Relaxed structures: Cu3Zn

In Cu3Zn, one Cu atom in 24 was replaced by Li, Ni or Au. All runs used one cell of 32 atoms, in which the atoms and the lattice relaxed.

Cu3Zn (Pm-3m), relaxed in r2SCAN (VASP):
{"group": "Pm-3m", "cell": {"a": 3.631}, "sites": [["Cu", "3c", 0, 0.5, 0.5], ["Zn", "1a", 0, 0, 0]]}

Li substituting for Cu in Cu3Zn (Pm-3m), 1 in 24, relaxed in r2SCAN (VASP):
{"group": "P4/mmm", "cell": {"a": 7.263, "c": 7.274}, "sites": [["Cu", "1b", 0, 0, 0.5], ["Cu", "1c", 0.5, 0.5, 0], ["Cu", "1d", 0.5, 0.5, 0.5], ["Cu", "2e", 0, 0.5, 0.5], ["Cu", "2f", 0, 0.5, 0], ["Cu", "8s", 0, 0.2514, 0.2502], ["Cu", "8t", 0.25, 0.5, 0.2511], ["Li", "1a", 0, 0, 0], ["Zn", "4j", 0.2515, 0.2515, 0], ["Zn", "4k", 0.2493, 0.2493, 0.5]]}

Li substituting for Cu in Cu3Zn (Pm-3m), 1 in 24, relaxed in PBEsol (GPAW):
{"group": "P4/mmm", "cell": {"a": 7.243, "c": 7.26}, "sites": [["Cu", "1b", 0, 0, 0.5], ["Cu", "1c", 0.5, 0.5, 0], ["Cu", "1d", 0.5, 0.5, 0.5], ["Cu", "2e", 0, 0.5, 0.5], ["Cu", "2f", 0, 0.5, 0], ["Cu", "8s", 0, 0.2511, 0.2502], ["Cu", "8t", 0.2499, 0.5, 0.251], ["Li", "1a", 0, 0, 0], ["Zn", "4j", 0.2516, 0.2516, 0], ["Zn", "4k", 0.2493, 0.2493, 0.5]]}

Ni substituting for Cu in Cu3Zn (Pm-3m), 1 in 24, relaxed in r2SCAN (VASP):
{"group": "P4/mmm", "cell": {"a": 7.294, "c": 7.164}, "sites": [["Cu", "1b", 0, 0, 0.5], ["Cu", "1c", 0.5, 0.5, 0], ["Cu", "1d", 0.5, 0.5, 0.5], ["Cu", "2e", 0, 0.5, 0.5], ["Cu", "2f", 0, 0.5, 0], ["Cu", "8s", 0, 0.2491, 0.2506], ["Cu", "8t", 0.25, 0.5, 0.2482], ["Ni", "1a", 0, 0, 0], ["Zn", "4j", 0.2464, 0.2464, 0], ["Zn", "4k", 0.2509, 0.2509, 0.5]]}

Ni substituting for Cu in Cu3Zn (Pm-3m), 1 in 24, relaxed in PBEsol (GPAW):
{"group": "P4/mmm", "cell": {"a": 7.231, "c": 7.233}, "sites": [["Cu", "1b", 0, 0, 0.5], ["Cu", "1c", 0.5, 0.5, 0], ["Cu", "1d", 0.5, 0.5, 0.5], ["Cu", "2e", 0, 0.5, 0.5], ["Cu", "2f", 0, 0.5, 0], ["Cu", "8s", 0, 0.2492, 0.2501], ["Cu", "8t", 0.25, 0.5, 0.2489], ["Ni", "1a", 0, 0, 0], ["Zn", "4j", 0.2468, 0.2468, 0], ["Zn", "4k", 0.2504, 0.2504, 0.5]]}

Au substituting for Cu in Cu3Zn (Pm-3m), 1 in 24, relaxed in r2SCAN (VASP):
{"group": "P4/mmm", "cell": {"a": 7.357, "c": 7.204}, "sites": [["Au", "1a", 0, 0, 0], ["Cu", "1b", 0, 0, 0.5], ["Cu", "1c", 0.5, 0.5, 0], ["Cu", "1d", 0.5, 0.5, 0.5], ["Cu", "2e", 0, 0.5, 0.5], ["Cu", "2f", 0, 0.5, 0], ["Cu", "8s", 0, 0.2567, 0.2564], ["Cu", "8t", 0.2511, 0.5, 0.2504], ["Zn", "4j", 0.2547, 0.2547, 0], ["Zn", "4k", 0.2516, 0.2516, 0.5]]}

Au substituting for Cu in Cu3Zn (Pm-3m), 1 in 24, relaxed in PBEsol (GPAW):
{"group": "P4/mmm", "cell": {"a": 7.333, "c": 7.188}, "sites": [["Au", "1a", 0, 0, 0], ["Cu", "1b", 0, 0, 0.5], ["Cu", "1c", 0.5, 0.5, 0], ["Cu", "1d", 0.5, 0.5, 0.5], ["Cu", "2e", 0, 0.5, 0.5], ["Cu", "2f", 0, 0.5, 0], ["Cu", "8s", 0, 0.2564, 0.2565], ["Cu", "8t", 0.2511, 0.5, 0.2504], ["Zn", "4j", 0.2547, 0.2547, 0], ["Zn", "4k", 0.2514, 0.2514, 0.5]]}
